Relaxed structures: Mg3RhAg2

Films of Mg3RhAg2 were cut with (110) or (101) faces. Each has the bulk's composition, and bare surfaces. Indices refer to the conventional cell of the ordered crystal (P4/mmm). The in-plane lattice was held at the bulk's, and all atoms relaxed.

Mg3RhAg2 (P4/mmm), relaxed in r2SCAN:
{"group": "P4/mmm", "cell": {"a": 3.166, "c": 10.124}, "sites": [["Ag", "2h", 0.5, 0.5, 0.1791], ["Mg", "1a", 0, 0, 0], ["Mg", "2g", 0, 0, 0.3553], ["Rh", "1d", 0.5, 0.5, 0.5]]}

Mg3RhAg2 (P4/mmm), relaxed in r2SCAN+SOC:
{"group": "P4/mmm", "cell": {"a": 3.165, "c": 10.12}, "sites": [["Ag", "2h", 0.5, 0.5, 0.1791], ["Mg", "1a", 0, 0, 0], ["Mg", "2g", 0, 0, 0.3552], ["Rh", "1d", 0.5, 0.5, 0.5]]}

The (110) surface of Mg3RhAg2 (P4/mmm), 11.2 Å film, relaxed in r2SCAN:
30
Lattice="10.1076 0 0 0 4.4809 0 0 0 21.9715" pbc="T T F"
Mg 0 2.24 6.488
Mg 3.578 2.24 6.455
Mg 6.529 2.24 6.455
Ag 1.852 0 6.647
Rh 5.054 0 6.632
Ag 8.256 0 6.647
Rh 5.054 2.24 8.735
Mg 0 0 8.764
Mg 3.602 0 8.783
Mg 6.506 0 8.783
Ag 1.815 2.24 8.757
Ag 8.293 2.24 8.757
Ag 1.823 0 10.986
Rh 5.054 0 10.986
Ag 8.285 0 10.986
Mg 0 2.24 10.986
Mg 3.601 2.24 10.986
Mg 6.507 2.24 10.986
Mg 0 0 13.208
Mg 3.602 0 13.188
Mg 6.506 0 13.188
Ag 1.815 2.24 13.214
Rh 5.054 2.24 13.237
Ag 8.293 2.24 13.214
Ag 1.852 0 15.325
Rh 5.054 0 15.34
Ag 8.256 0 15.325
Mg 0 2.24 15.483
Mg 3.578 2.24 15.517
Mg 6.529 2.24 15.517

The (110) surface of Mg3RhAg2 (P4/mmm), 11.2 Å film, relaxed in PBEsol:
30
Lattice="10.0394 0 0 0 4.4607 0 0 0 21.9715" pbc="T T F"
Mg 3.547 2.23 6.444
Mg 6.493 2.23 6.444
Mg 0 2.23 6.49
Ag 1.842 0 6.67
Rh 5.02 0 6.664
Ag 8.198 0 6.67
Rh 5.02 2.23 8.731
Mg 0 0 8.772
Mg 3.562 0 8.801
Mg 6.477 0 8.801
Ag 1.799 2.23 8.756
Ag 8.24 2.23 8.756
Ag 1.801 0 10.986
Rh 5.02 0 10.986
Ag 8.239 0 10.986
Mg 0 2.23 10.986
Mg 3.567 2.23 10.986
Mg 6.472 2.23 10.986
Mg 0 0 13.199
Mg 3.562 0 13.171
Mg 6.477 0 13.171
Ag 1.799 2.23 13.216
Rh 5.02 2.23 13.24
Ag 8.24 2.23 13.216
Ag 1.842 0 15.302
Rh 5.02 0 15.307
Ag 8.198 0 15.302
Mg 0 2.23 15.482
Mg 3.547 2.23 15.527
Mg 6.493 2.23 15.527

The (110) surface of Mg3RhAg2 (P4/mmm), 11.2 Å film, relaxed in r2SCAN+SOC:
30
Lattice="10.1152 0 0 0 4.4771 0 0 0 21.9715" pbc="T T F"
Mg 0 2.239 6.492
Mg 3.58 2.239 6.455
Mg 6.535 2.239 6.455
Rh 5.058 0 6.632
Ag 1.853 0 6.651
Ag 8.262 0 6.651
Rh 5.058 2.239 8.735
Mg 0 0 8.766
Mg 3.604 0 8.784
Mg 6.511 0 8.784
Ag 1.816 2.239 8.759
Ag 8.299 2.239 8.759
Ag 1.825 0 10.986
Rh 5.058 0 10.986
Ag 8.29 0 10.986
Mg 0 2.239 10.986
Mg 3.604 2.239 10.986
Mg 6.512 2.239 10.986
Mg 0 0 13.206
Mg 3.604 0 13.188
Mg 6.511 0 13.188
Ag 1.816 2.239 13.213
Rh 5.058 2.239 13.237
Ag 8.299 2.239 13.213
Ag 1.853 0 15.32
Rh 5.058 0 15.339
Ag 8.262 0 15.32
Mg 0 2.239 15.48
Mg 3.58 2.239 15.517
Mg 6.535 2.239 15.517

The (101) surface of Mg3RhAg2 (P4/mmm), 9.1 Å film, relaxed in r2SCAN:
18
Lattice="10.5924 0 0 0 3.1684 0 0 0 21.1768" pbc="T T F"
Mg 5.871 0 6.473
Ag 1.468 1.584 6.66
Mg 9.735 0 7.431
Rh 4.242 1.584 7.649
Ag 7.452 1.584 8.292
Mg 2.403 0 8.697
Mg 5.244 0 9.501
Ag 0.193 1.584 9.655
Mg 8.625 0 10.588
Rh 3.329 1.584 10.588
Ag 6.465 1.584 11.522
Mg 1.414 0 11.676
Mg 4.254 0 12.48
Ag 9.798 1.584 12.885
Rh 2.416 1.584 13.528
Mg 7.514 0 13.746
Ag 5.19 1.584 14.517
Mg 0.786 0 14.704

The (101) surface of Mg3RhAg2 (P4/mmm), 9.1 Å film, relaxed in PBEsol:
18
Lattice="10.5231 0 0 0 3.1542 0 0 0 21.1768" pbc="T T F"
Mg 5.859 0 6.496
Ag 1.481 1.577 6.672
Mg 9.688 0 7.421
Rh 4.212 1.577 7.667
Ag 7.42 1.577 8.323
Mg 2.372 0 8.703
Mg 5.229 0 9.514
Ag 0.18 1.577 9.642
Mg 8.568 0 10.588
Rh 3.307 1.577 10.588
Ag 6.434 1.577 11.535
Mg 1.385 0 11.663
Mg 4.242 0 12.474
Ag 9.717 1.577 12.854
Rh 2.402 1.577 13.51
Mg 7.449 0 13.756
Ag 5.133 1.577 14.504
Mg 0.755 0 14.68

The (101) surface of Mg3RhAg2 (P4/mmm), 9.1 Å film, relaxed in r2SCAN+SOC:
18
Lattice="10.5988 0 0 0 3.1658 0 0 0 21.1768" pbc="T T F"
Mg 5.878 0 6.476
Ag 1.464 1.583 6.663
Mg 9.739 0 7.433
Rh 4.241 1.583 7.648
Ag 7.456 1.583 8.295
Mg 2.402 0 8.697
Mg 5.246 0 9.5
Ag 0.192 1.583 9.656
Mg 8.63 0 10.588
Rh 3.331 1.583 10.588
Ag 6.469 1.583 11.521
Mg 1.415 0 11.677
Mg 4.259 0 12.48
Ag 9.804 1.583 12.882
Rh 2.42 1.583 13.529
Mg 7.521 0 13.743
Ag 5.198 1.583 14.514
Mg 0.783 0 14.701
